Relaxed structures: MgCN2

A uniaxial stress strained MgCN2 along [0001]. Positive strain is tensile. The atoms and the rest of the lattice relaxed, so that the only stress is the imposed one.

MgCN2 (R-3m), relaxed in rev-vdW-DF2 (VASP):
{"group": "R-3m", "cell": {"a": 3.259, "c": 14.193}, "sites": [["C", "3b", 0, 0, 0.5], ["Mg", "3a", 0, 0, 0], ["N", "6c", 0, 0, 0.4132]]}

MgCN2 (R-3m), relaxed in TM (VASP):
{"group": "R-3m", "cell": {"a": 3.24, "c": 14.164}, "sites": [["C", "3b", 0, 0, 0.5], ["Mg", "3a", 0, 0, 0], ["N", "6c", 0, 0, 0.4131]]}

MgCN2 (R-3m), relaxed in r2SCAN+rVV10 (VASP):
{"group": "R-3m", "cell": {"a": 3.241, "c": 14.124}, "sites": [["C", "3b", 0, 0, 0.5], ["Mg", "3a", 0, 0, 0], ["N", "6c", 0, 0, 0.4132]]}

MgCN2 (R-3m), relaxed in vdW-DF-cx (SIESTA):
{"group": "R-3m", "cell": {"a": 3.276, "c": 14.331}, "sites": [["C", "3b", 0, 0, 0.5], ["Mg", "3a", 0, 0, 0], ["N", "6c", 0, 0, 0.4124]]}

MgCN2 (R-3m), -1% uniaxial strain along [0001], relaxed in HSE06 (our DFT code):
{"group": "R-3m", "cell": {"a": 3.286, "c": 13.951}, "sites": [["C", "3b", 0, 0, 0.5], ["Mg", "3a", 0, 0, 0], ["N", "6c", 0, 0, 0.4127]]}

MgCN2 (R-3m), -1% uniaxial strain along [0001], relaxed in PBEsol (our DFT code):
{"group": "R-3m", "cell": {"a": 3.272, "c": 14.004}, "sites": [["C", "3b", 0, 0, 0.5], ["Mg", "3a", 0, 0, 0], ["N", "6c", 0, 0, 0.4123]]}

MgCN2 (R-3m), -1% uniaxial strain along [0001], relaxed in r2SCAN (our DFT code):
{"group": "R-3m", "cell": {"a": 3.274, "c": 13.984}, "sites": [["C", "3b", 0, 0, 0.5], ["Mg", "3a", 0, 0, 0], ["N", "6c", 0, 0, 0.4126]]}

MgCN2 (R-3m), -1% uniaxial strain along [0001], relaxed in rev-vdW-DF2 (VASP):
{"group": "R-3m", "cell": {"a": 3.269, "c": 14.051}, "sites": [["C", "3b", 0, 0, 0.5], ["Mg", "3a", 0, 0, 0], ["N", "6c", 0, 0, 0.4125]]}

MgCN2 (R-3m), -1% uniaxial strain along [0001], relaxed in TM (VASP):
{"group": "R-3m", "cell": {"a": 3.251, "c": 14.023}, "sites": [["C", "3b", 0, 0, 0.5], ["Mg", "3a", 0, 0, 0], ["N", "6c", 0, 0, 0.4123]]}

MgCN2 (R-3m), -1% uniaxial strain along [0001], relaxed in r2SCAN+rVV10 (VASP):
{"group": "R-3m", "cell": {"a": 3.251, "c": 13.982}, "sites": [["C", "3b", 0, 0, 0.5], ["Mg", "3a", 0, 0, 0], ["N", "6c", 0, 0, 0.4124]]}

MgCN2 (R-3m), -1% uniaxial strain along [0001], relaxed in vdW-DF-cx (SIESTA):
{"group": "R-3m", "cell": {"a": 3.287, "c": 14.187}, "sites": [["C", "3b", 0, 0, 0.5], ["Mg", "3a", 0, 0, 0], ["N", "6c", 0, 0, 0.4117]]}

MgCN2 (R-3m), -2% uniaxial strain along [0001], relaxed in HSE06 (our DFT code):
{"group": "R-3m", "cell": {"a": 3.297, "c": 13.81}, "sites": [["C", "3b", 0, 0, 0.5], ["Mg", "3a", 0, 0, 0], ["N", "6c", 0, 0, 0.4119]]}

MgCN2 (R-3m), -2% uniaxial strain along [0001], relaxed in PBEsol (our DFT code):
{"group": "R-3m", "cell": {"a": 3.283, "c": 13.863}, "sites": [["C", "3b", 0, 0, 0.5], ["Mg", "3a", 0, 0, 0], ["N", "6c", 0, 0, 0.4115]]}

MgCN2 (R-3m), -2% uniaxial strain along [0001], relaxed in r2SCAN (our DFT code):
{"group": "R-3m", "cell": {"a": 3.285, "c": 13.843}, "sites": [["C", "3b", 0, 0, 0.5], ["Mg", "3a", 0, 0, 0], ["N", "6c", 0, 0, 0.4119]]}

MgCN2 (R-3m), -2% uniaxial strain along [0001], relaxed in rev-vdW-DF2 (VASP):
{"group": "R-3m", "cell": {"a": 3.281, "c": 13.909}, "sites": [["C", "3b", 0, 0, 0.5], ["Mg", "3a", 0, 0, 0], ["N", "6c", 0, 0, 0.4117]]}

MgCN2 (R-3m), -2% uniaxial strain along [0001], relaxed in TM (VASP):
{"group": "R-3m", "cell": {"a": 3.262, "c": 13.881}, "sites": [["C", "3b", 0, 0, 0.5], ["Mg", "3a", 0, 0, 0], ["N", "6c", 0, 0, 0.4115]]}

MgCN2 (R-3m), -2% uniaxial strain along [0001], relaxed in r2SCAN+rVV10 (VASP):
{"group": "R-3m", "cell": {"a": 3.262, "c": 13.841}, "sites": [["C", "3b", 0, 0, 0.5], ["Mg", "3a", 0, 0, 0], ["N", "6c", 0, 0, 0.4117]]}

MgCN2 (R-3m), -2% uniaxial strain along [0001], relaxed in vdW-DF-cx (SIESTA):
{"group": "R-3m", "cell": {"a": 3.299, "c": 14.044}, "sites": [["C", "3b", 0, 0, 0.5], ["Mg", "3a", 0, 0, 0], ["N", "6c", 0, 0, 0.4109]]}

MgCN2 (R-3m), -3% uniaxial strain along [0001], relaxed in HSE06 (our DFT code):
{"group": "R-3m", "cell": {"a": 3.309, "c": 13.669}, "sites": [["C", "3b", 0, 0, 0.5], ["Mg", "3a", 0, 0, 0], ["N", "6c", 0, 0, 0.4111]]}

MgCN2 (R-3m), -3% uniaxial strain along [0001], relaxed in PBEsol (our DFT code):
{"group": "R-3m", "cell": {"a": 3.296, "c": 13.721}, "sites": [["C", "3b", 0, 0, 0.5], ["Mg", "3a", 0, 0, 0], ["N", "6c", 0, 0, 0.4107]]}

MgCN2 (R-3m), -3% uniaxial strain along [0001], relaxed in r2SCAN (our DFT code):
{"group": "R-3m", "cell": {"a": 3.297, "c": 13.702}, "sites": [["C", "3b", 0, 0, 0.5], ["Mg", "3a", 0, 0, 0], ["N", "6c", 0, 0, 0.411]]}

MgCN2 (R-3m), -3% uniaxial strain along [0001], relaxed in rev-vdW-DF2 (VASP):
{"group": "R-3m", "cell": {"a": 3.293, "c": 13.767}, "sites": [["C", "3b", 0, 0, 0.5], ["Mg", "3a", 0, 0, 0], ["N", "6c", 0, 0, 0.4109]]}

MgCN2 (R-3m), -3% uniaxial strain along [0001], relaxed in TM (VASP):
{"group": "R-3m", "cell": {"a": 3.274, "c": 13.74}, "sites": [["C", "3b", 0, 0, 0.5], ["Mg", "3a", 0, 0, 0], ["N", "6c", 0, 0, 0.4107]]}

MgCN2 (R-3m), -3% uniaxial strain along [0001], relaxed in r2SCAN+rVV10 (VASP):
{"group": "R-3m", "cell": {"a": 3.275, "c": 13.7}, "sites": [["C", "3b", 0, 0, 0.5], ["Mg", "3a", 0, 0, 0], ["N", "6c", 0, 0, 0.4109]]}

MgCN2 (R-3m), -3% uniaxial strain along [0001], relaxed in vdW-DF-cx (SIESTA):
{"group": "R-3m", "cell": {"a": 3.311, "c": 13.901}, "sites": [["C", "3b", 0, 0, 0.5], ["Mg", "3a", 0, 0, 0], ["N", "6c", 0, 0, 0.41]]}

MgCN2 (R-3m), -3% uniaxial strain along [0001], other dimensions held, relaxed in HSE06 (our DFT code):
{"group": "R-3m", "cell": {"a": 3.275, "c": 13.669}, "sites": [["C", "3b", 0, 0, 0.5], ["Mg", "3a", 0, 0, 0], ["N", "6c", 0, 0, 0.4112]]}

MgCN2 (R-3m), -3% uniaxial strain along [0001], other dimensions held, relaxed in PBEsol (our DFT code):
{"group": "R-3m", "cell": {"a": 3.261, "c": 13.721}, "sites": [["C", "3b", 0, 0, 0.5], ["Mg", "3a", 0, 0, 0], ["N", "6c", 0, 0, 0.4108]]}

MgCN2 (R-3m), -3% uniaxial strain along [0001], other dimensions held, relaxed in r2SCAN (our DFT code):
{"group": "R-3m", "cell": {"a": 3.264, "c": 13.702}, "sites": [["C", "3b", 0, 0, 0.5], ["Mg", "3a", 0, 0, 0], ["N", "6c", 0, 0, 0.4112]]}

MgCN2 (R-3m), -3% uniaxial strain along [0001], other dimensions held, relaxed in rev-vdW-DF2 (VASP):
{"group": "R-3m", "cell": {"a": 3.259, "c": 13.767}, "sites": [["C", "3b", 0, 0, 0.5], ["Mg", "3a", 0, 0, 0], ["N", "6c", 0, 0, 0.411]]}

MgCN2 (R-3m), -3% uniaxial strain along [0001], other dimensions held, relaxed in TM (VASP):
{"group": "R-3m", "cell": {"a": 3.24, "c": 13.74}, "sites": [["C", "3b", 0, 0, 0.5], ["Mg", "3a", 0, 0, 0], ["N", "6c", 0, 0, 0.4108]]}

MgCN2 (R-3m), -3% uniaxial strain along [0001], other dimensions held, relaxed in r2SCAN+rVV10 (VASP):
{"group": "R-3m", "cell": {"a": 3.241, "c": 13.7}, "sites": [["C", "3b", 0, 0, 0.5], ["Mg", "3a", 0, 0, 0], ["N", "6c", 0, 0, 0.411]]}

MgCN2 (R-3m), -3% uniaxial strain along [0001], other dimensions held, relaxed in vdW-DF-cx (SIESTA):
{"group": "R-3m", "cell": {"a": 3.276, "c": 13.901}, "sites": [["C", "3b", 0, 0, 0.5], ["Mg", "3a", 0, 0, 0], ["N", "6c", 0, 0, 0.4102]]}
